Gd11Ni4Ag9 (Cmmm)

The starting structure is that of Sm11Ni4In9 (Cmmm), with Sm replaced by Gd, and In replaced by Ag.

VASP relaxed the atoms and the lattice in PBE+U, with PBE PAW potentials (Ni_pv, Ag, Gd), a 520 eV cutoff, Gaussian smearing of 0.1 eV, U = 6 eV on Gd f and 2×2×7 k-points along the computed cell's own vectors. The spins are collinear and spin–orbit coupling is left out, so no moment has an orbital part. An atom's moment is the part within a sphere round it, so the atoms' moments needn't add up to the cell's.

Computing times, on virtual CPUs of a shared Intel Xeon server
Method | k-points | Work | Runs | Total CPU time
PBE+U (VASP) | 2×2×7 | 1 cell of 24 atoms, relaxed | 5 | 69 h
A total includes any relaxation, mostly from another method's geometry, and further runs for band edges, spin states, other properties or references, whose cells and meshes can differ.

The PBE+U formation energy is against the pure elements, each relaxed by the same method, and has no fitted corrections. In a test on known compounds, such values lay typically 0.05 eV per atom from measured enthalpies, and over 0.18 in one case of ten. It doesn't show whether the crystal is stable against other compounds.

The crystal is orthorhombic (Cmmm). Its 24-atom cell in extended XYZ format, in Å:
24
Lattice="7.0987 -10.6967 0 7.0987 10.6967 0 0 0 3.6172" pbc="T T T"
Ni 4.999 -2.087 1.809
Ni 9.199 2.087 1.809
Ni 4.999 2.087 1.809
Ni 9.199 -2.087 1.809
Ag 8.6 5.044 1.809
Ag 5.597 -5.044 1.809
Ag 8.6 -5.044 1.809
Ag 5.597 5.044 1.809
Ag 2.041 -1.535 1.809
Ag 12.157 1.535 1.809
Ag 2.041 1.535 1.809
Ag 12.157 -1.535 1.809
Ag 7.099 0 1.809
Gd 3.505 -3.588 0
Gd 10.692 3.588 0
Gd 3.505 3.588 0
Gd 10.692 -3.588 0
Gd 7.099 7.147 0
Gd 7.099 -7.147 0
Gd 7.099 2.773 0
Gd 7.099 -2.773 0
Gd 4.297 0 0
Gd 9.901 0 0
Gd 0 0 0

Spin moments in μB, in the same order of atoms:
PBE+U: −0.12 −0.12 −0.12 −0.12 0.02 0.02 0.02 0.02 0.03 0.03 0.03 0.03 0.02 7.00 7.00 7.00 7.00 7.08 7.08 6.97 6.97 6.97 6.97 7.03

Net spin moment of the 24-atom cell: PBE+U gives 82.23 μB
Formation energy: PBE+U gives −0.305 eV/atom
Volume: PBE+U gives 22.89 Å³ per atom

In PBE+U the state given has parallel spins, and no gap or one of under 0.1 eV. Its spins started with sizes of 1.5 μB on Ni and 7 μB on Gd. The crystal was first relaxed from a start with the spin of Gd opposed to those of the 3d metals, and one other pattern of signs was then tried at that geometry. That ended with much the same moments as the first. An order that wasn't tried may lie lower. The relaxation kept the symmetry of the atoms and their starting spins. Any distortions of under 0.02 Å were then averaged out.